Cubic Mn8CN from first principles

Mn8CN was derived from Fe4N (Pm-3m) by replacing 50% of the N by C in an ordered pattern, then replacing Fe by Mn.

The geometry is from PBE (420 eV cutoff) under symmetry constraints. Single-point runs followed with r2SCAN. Values from the machine-learned potential MACE-MPA-0 follow a separate relaxation.

Computing times, on virtual CPUs of a shared Intel Xeon (Granite Rapids) server
Method | k-points | One run
PBE | 8×8×8 | 60 s on 2 CPUs
r2SCAN | 8×8×8 | 3 min on 1 CPU
MACE-MPA-0 | n/a | under 1 s on 1 CPU
One run is the wall time to compute the 10-atom cell from scratch, at fixed geometry with those k-points, plus any analysis of its bands, orbitals and charges, which differs between methods.

The density of states is a broadened average over interpolated bands, and can be 20% or more from the value at the Fermi level itself. The formation energy's elemental references include diamond-cubic C and antiferromagnetic fcc Mn. The spins were started parallel, and another order may lie lower. A review of the runs doubts the spin moment per atom and density of states from r2SCAN, as the result may owe much to the strain of another method's geometry.

The crystal is cubic (Fm-3m). Its primitive cell in POSCAR format:
Mn8CN
1.0
0 3.757 3.757
3.757 0 3.757
3.757 3.757 0
C N Mn
1 1 8
Direct
0.25 0.25 0.25
0.75 0.75 0.75
0.5012 0.9988 0.9988
0.9988 0.5012 0.5012
0.9988 0.9988 0.5012
0.5012 0.5012 0.9988
0.9988 0.5012 0.9988
0.5012 0.9988 0.5012
0 0 0
0.5 0.5 0.5

Property | Method and value
Formation energy (eV/atom) | MACE-MPA-0 gives −0.142
Spin moment per atom (μB) | r2SCAN gives 2.24
Volume per atom (Å³) | MACE-MPA-0 gives 10.63
Bulk modulus (GPa) | MACE-MPA-0 gives 145
Density of states at E_F (states/eV per atom) | r2SCAN gives 0.59

At 0 K, MACE-MPA-0 finds no imaginary vibration in a supercell of 80 atoms.